Hexagonal Hf2Zr2CN3 from first principles

Hf2Zr2CN3 was derived from Hf2Mo2CN3 (P-6m2; itself made from MoN by substitution) by replacing Mo by Zr.

How was it computed?
We optimised the atoms and lattice with plane-wave PBEsol in VASP, keeping the symmetry. For comparison we relaxed it with the machine-learned potential PET-OMat-S.

Computing times, on virtual CPUs of a shared server
Method | k-points | One run
PBEsol (VASP) | 16×16×4 | 3.7 min on 1 CPU
PET-OMat-S | n/a | under 1 s on 1 CPU
One run is the wall time to compute the 8-atom cell from scratch, at fixed geometry with those k-points, plus any analysis of its bands, orbitals and charges, which differs between methods.

The density of states is a broadened average over interpolated bands, and can be 20% or more from the value at the Fermi level itself. The formation energy's elemental references include diamond-cubic C.

Where are the atoms?
The crystal is hexagonal (P-6m2). Its primitive cell in extended XYZ format, in Å:
8
Lattice="1.5962 0 2.7647 1.5962 0 -2.7647 0 11.1949 0" pbc="T T T"
C 0 0 0
N 1.596 8.263 -0.922
N 1.596 2.932 -0.922
N 0 5.597 0
Zr 1.596 9.796 0.922
Zr 1.596 1.398 0.922
Hf 1.596 6.984 0.922
Hf 1.596 4.211 0.922

What does the calculation predict?
Property | Method and value
Formation energy (eV/atom) | PBEsol gives −1.334, PET-OMat-S gives −1.223
Volume per atom (Å³) | PBEsol gives 12.35, PET-OMat-S gives 12.72
Bulk modulus (GPa) | PET-OMat-S gives 211
Density of states at E_F (states/eV per atom) | PBEsol gives 0.26

It has no band gap in PBEsol, and the states at the Fermi level are mainly Zr d and Hf d.

What is known of its stability?
At 0 K, PET-OMat-S finds no imaginary vibration in a supercell of 32 atoms.